Relaxed structures: Ca2AgAuAs2

In Ca2AgAuAs2, every Au atom was replaced by Cu or Hg. Each began in the structure of Ca2AgAuAs2, and the atoms and the lattice relaxed within its symmetry.

Ca2AgCuAs2 (P-6m2), relaxed in PBEsol (Quantum ESPRESSO):
{"group": "P-6m2", "cell": {"a": 4.297, "c": 7.716}, "sites": [["Ag", "1a", 0, 0, 0], ["As", "1b", 0, 0, 0.5], ["As", "1c", "1/3", "2/3", 0], ["Ca", "2i", "2/3", "1/3", 0.2535], ["Cu", "1d", "1/3", "2/3", 0.5]]}

Ca2AgHgAs2 (P-6m2), unstable to distortion according to a learned potential, relaxed in PBEsol (Quantum ESPRESSO):
{"group": "P-6m2", "cell": {"a": 4.604, "c": 7.354}, "sites": [["Ag", "1a", 0, 0, 0], ["As", "1b", 0, 0, 0.5], ["As", "1c", "1/3", "2/3", 0], ["Ca", "2i", "2/3", "1/3", 0.2448], ["Hg", "1d", "1/3", "2/3", 0.5]]}

Ca2AgHgAs2 (P-6m2), held on the lattice of Ca2AgAuAs2, relaxed in r2SCAN (VASP):
{"group": "P-6m2", "cell": {"a": 4.432, "c": 7.905}, "sites": [["Ag", "1a", 0, 0, 0], ["As", "1b", 0, 0, 0.5], ["As", "1c", "1/3", "2/3", 0], ["Ca", "2i", "2/3", "1/3", 0.2411], ["Hg", "1d", "1/3", "2/3", 0.5]]}

Ca2AgHgAs2 (P-6m2), held on the lattice of Ca2AgAuAs2, relaxed in PBEsol (Quantum ESPRESSO):
{"group": "P-6m2", "cell": {"a": 4.405, "c": 7.76}, "sites": [["Ag", "1a", 0, 0, 0], ["As", "1b", 0, 0, 0.5], ["As", "1c", "1/3", "2/3", 0], ["Ca", "2i", "2/3", "1/3", 0.2406], ["Hg", "1d", "1/3", "2/3", 0.5]]}
